Cubic MgMnRhPt from first principles

The starting structure is a calculated one from the Alexandria database (agm001303193).

How was it computed?
Our DFT code relaxed the cell in PBEsol, with our DFT code's soft PAW datasets, plane waves to 420 eV, Gaussian smearing of 0.1 eV. That geometry also served for the hybrid HSE06 (our DFT code) and r2SCAN (VASP). A copy was also relaxed with the machine-learned potential MACE-MPA-0.

Computing times, on virtual CPUs of a shared AMD EPYC server
Method | k-points | One run
PBEsol (our DFT code) | 11×11×11 | 32 s on 1 CPU
r2SCAN (VASP) | 11×11×11 | not given
TASK (VASP) | 11×11×11 | not given
HSE06 (our DFT code) | 10×10×10 | 51 s on 8 CPUs
MACE-MPA-0 | n/a | under 1 s on 1 CPU
PBEsol+DMFT (w2dynamics) | 10×10×10 | not given
One run is the wall time to compute the 4-atom cell from scratch, at fixed geometry with those k-points, plus any analysis of its bands, orbitals and charges, which differs between methods. DMFT's k-points and times are for primitive cells, which can have fewer atoms, and one run covers its bands and all the iterations of its loop.

The formation energy's elemental references include antiferromagnetic fcc Mn. HSE06 tends to make a metal's bands too wide and its moments too large, so a GGA is often nearer to measurement. The density of states is a broadened average over interpolated bands, and can be 20% or more from the value at the Fermi level itself. Bulk MgMnRhPt was computed with parallel spins. At its relaxed geometry under PBEsol, one antiparallel start ends within 15 meV per magnetic atom, so the true order is left open.

What does the calculation predict?
Formation energy (eV/atom): PBEsol gives −0.411, MACE-MPA-0 gives −0.525
Spin moment per atom (μB): PBEsol gives 1.06, HSE06 gives 1.20, r2SCAN gives 1.14
Volume per atom (Å³): PBEsol gives 14.24, MACE-MPA-0 gives 14.86
Bulk modulus (GPa): PBEsol gives 161, MACE-MPA-0 gives 155
Density of states at E_F (states/eV per atom): PBEsol gives 0.48, HSE06 gives 0.22, r2SCAN gives 0.35
Shear modulus (GPa): PBEsol gives 76, MACE-MPA-0 gives 51

It has no band gap in PBEsol, and the states at the Fermi level are mainly Mn d and Rh d. It has none in HSE06 either. Dynamical mean-field theory (PBEsol+DMFT in w2dynamics; U = 6 eV and J = 0.76 eV on Mn d; U = 4.5 eV and J = 0.67 eV on Rh d) describes the paramagnet at 600 K. Such results depend on U and J. The paramagnet is a bad metal, in which d electrons of Mn scatter too strongly to form quasiparticles, so it has no mass enhancement. It has unscreened d moments of up to 3.9 μB.

What is known of its stability?
At 0 K, PBEsol finds no imaginary vibration at the zone centre.

Where are the atoms?
{"space_group": "F-43m (No. 216)", "abc_angstrom": [6.108, 6.108, 6.108], "angles": [90, 90, 90], "sites": [["Mg", "4a", 0, 0, 0], ["Mn", "4b", 0, 0, 0.5], ["Rh", "4c", 0.25, 0.25, 0.25], ["Pt", "4d", 0.25, 0.25, 0.75]]}